Tetragonal Ti5Au2Al from first principles

The starting structure is a calculated one from the Alexandria database (agm005961550).

Our DFT code relaxed the cell in r2SCAN, with our DFT code's soft PAW datasets, plane waves to 500 eV, Gaussian smearing of 0.1 eV. That geometry also served for the hybrid HSE06 (our DFT code) and the hybrid HSEsol (our DFT code). A copy was also relaxed with PBEsol (our DFT code).

Computing times, on virtual CPUs of a shared AMD EPYC server
Method | k-points | One run
r2SCAN (our DFT code) | 9×9×9 | 55 s on 1 CPU
r2SCAN (VASP) | 9×9×9 | not given
PBEsol (our DFT code) | 9×9×9 | 37 s on 1 CPU
r2SCAN+SOC (our DFT code) | 9×9×9 | 77 s on 2 CPUs
HSE06 (our DFT code) | 9×9×9 | 40 s on 16 CPUs
HSEsol (our DFT code) | 9×9×9 | 37 s on 16 CPUs
One run is the wall time to compute the 8-atom cell from scratch, at fixed geometry with those k-points, plus any analysis of its bands, orbitals and charges, which differs between methods.

HSE06 tends to make a metal's bands too wide and its moments too large, so a GGA is often nearer to measurement. HSEsol tends to make a metal's bands too wide and its moments too large, so a GGA is often nearer to measurement. HSEsol is HSE06's screened hybrid on PBEsol in place of PBE. The density of states is a broadened average over interpolated bands, and can be 20% or more from the value at the Fermi level itself.

The crystal is tetragonal (I4/mmm). Its primitive cell in POSCAR format:
Ti5Au2Al
1.0
0 -4.0463 0
-4.0463 0 0
2.0231 -2.0231 -8.1458
Al Ti Au
1 5 2
Direct
0.5 0.5 0
0 0 0
0.6236 0.8764 0.7527
0.3764 0.1236 0.2473
0.1236 0.3764 0.7527
0.8764 0.6236 0.2473
0.26 0.74 0.4801
0.74 0.26 0.5199

Property | Method and value
Formation energy (eV/atom) | r2SCAN gives −0.372, PBEsol gives −0.367
Volume per atom (Å³) | r2SCAN gives 16.67, PBEsol gives 16.23
Bulk modulus (GPa) | PBEsol gives 134
Density of states at E_F (states/eV per atom) | r2SCAN gives 0.86, HSE06 gives 0.56, PBEsol gives 0.97, HSEsol gives 0.56
Shear modulus (GPa) | PBEsol gives 60
Debye temperature from elasticity (K) | PBEsol gives 352
Highest phonon at Γ (cm⁻¹) | PBEsol gives 309

It has no band gap in r2SCAN, and the states at the Fermi level are mainly Ti d. It has none in HSE06 or HSEsol either. The force field EAM disagrees on the shear modulus, giving 24 GPa. The machine-learned potential SevenNet-0 has no result, as it relaxes the parent to another structure.

At 0 K, PBEsol finds no imaginary vibration at the zone centre.